Relaxed structures: Cs4RhCuC4

Films of Cs4RhCuC4 with (11-20) faces were cut to different thicknesses. Each has the bulk's composition, and bare surfaces. Indices refer to the conventional cell of the ordered crystal (P-3m1). The in-plane lattice was held at the bulk's, and all atoms relaxed.

The (11-20) surface of Cs4RhCuC4 (P-3m1), 5.6 Å film, relaxed in PBEsol (Quantum ESPRESSO):
20
Lattice="10.1302 0 0 0 9.7069 0 0 0 15.8026" pbc="T T F"
Cs 2.875 2.428 6.038
Cs 7.255 7.279 6.038
Cs 8.744 2.424 6.068
Cs 1.386 7.283 6.068
Rh 0 0 7.904
C 1.964 0.001 7.903
C 3.241 0.002 7.903
Cu 5.065 0 7.902
Rh 0 4.853 7.898
C 1.964 4.855 7.899
C 3.241 4.855 7.9
Cu 5.065 4.853 7.9
C 6.89 4.852 7.9
C 8.167 4.852 7.899
C 6.89 9.705 7.903
C 8.167 9.706 7.903
Cs 1.386 2.429 9.735
Cs 8.744 7.278 9.735
Cs 7.255 2.426 9.764
Cs 2.875 7.281 9.764

The (11-20) surface of Cs4RhCuC4 (P-3m1), 8.4 Å film, relaxed in PBEsol (Quantum ESPRESSO):
30
Lattice="10.1302 0 0 0 9.7069 0 0 0 18.6052" pbc="T T F"
Cs 8.833 2.258 5.803
Cs 1.297 7.449 5.803
Cs 3.095 1.678 6.581
C 1.97 4.695 6.629
C 3.243 4.765 6.593
Rh 0 4.853 6.648
Cu 5.065 4.853 6.56
C 6.887 4.941 6.593
C 8.16 5.012 6.629
Cs 7.035 8.029 6.581
Rh 0 0 9.303
C 3.24 0.02 9.303
Cu 5.065 0 9.303
C 8.172 0.021 9.303
Cs 0.942 3.133 9.303
Cs 6.946 3.226 9.303
Cs 3.184 6.48 9.303
Cs 9.188 6.574 9.303
C 1.959 9.686 9.303
C 6.89 9.687 9.303
Cs 3.095 1.678 12.025
C 1.97 4.695 11.976
C 3.243 4.765 12.012
Rh 0 4.853 11.957
Cu 5.065 4.853 12.045
C 6.887 4.941 12.012
C 8.16 5.012 11.976
Cs 7.035 8.029 12.025
Cs 8.833 2.258 12.802
Cs 1.297 7.449 12.802

The (11-20) surface of Cs4RhCuC4 (P-3m1), 11.2 Å film, relaxed in PBEsol (Quantum ESPRESSO):
40
Lattice="10.1302 0 0 0 9.7069 0 0 0 21.4078" pbc="T T F"
Cs 8.752 2.038 6.293
Cs 1.379 7.669 6.293
Cs 2.852 1.837 6.36
Cs 7.278 7.87 6.36
Cu 5.065 4.853 6.786
C 1.968 4.797 6.942
C 3.241 4.83 6.863
C 6.889 4.877 6.863
C 8.163 4.91 6.942
Rh 0 4.853 7.012
Rh 0 0 8.805
C 8.171 0.005 8.909
C 1.959 9.701 8.909
C 3.238 0.005 9
Cu 5.065 0 9.002
C 6.892 9.702 9
Cs 6.581 3.226 9.469
Cs 3.549 6.481 9.469
Cs 1.18 3.25 9.569
Cs 8.95 6.457 9.569
Cs 8.95 1.604 11.839
Cs 1.18 8.103 11.839
Cs 3.549 1.628 11.939
Cs 6.581 8.079 11.939
C 6.892 4.849 12.408
C 3.238 4.858 12.408
Cu 5.065 4.853 12.406
C 1.959 4.848 12.499
C 8.171 4.859 12.499
Rh 0 4.853 12.603
Rh 0 0 14.396
C 6.889 0.024 14.545
C 8.163 0.056 14.466
C 1.968 9.651 14.466
C 3.241 9.683 14.545
Cu 5.065 0 14.622
Cs 7.278 3.016 15.048
Cs 2.852 6.691 15.048
Cs 1.379 2.816 15.115
Cs 8.752 6.891 15.115
